Relaxed structures: CuPN2

In CuPN2, every P atom was replaced by As, Sb or Bi. Each began in the structure of CuPN2, and the atoms and the lattice relaxed within its symmetry.

CuPN2 (I-42d), relaxed in LDA (VASP):
{"group": "I-42d", "cell": {"a": 4.372, "c": 7.745}, "sites": [["Cu", "4b", 0, 0, 0.5], ["N", "8d", 0.1739, 0.75, 0.125], ["P", "4a", 0, 0, 0]]}

CuAsN2 (I-42d), held on the lattice of CuPN2, relaxed in LDA (VASP):
{"group": "I-42d", "cell": {"a": 4.372, "c": 7.745}, "sites": [["As", "4a", 0, 0, 0], ["Cu", "4b", 0, 0, 0.5], ["N", "8d", 0.2185, 0.75, 0.125]]}
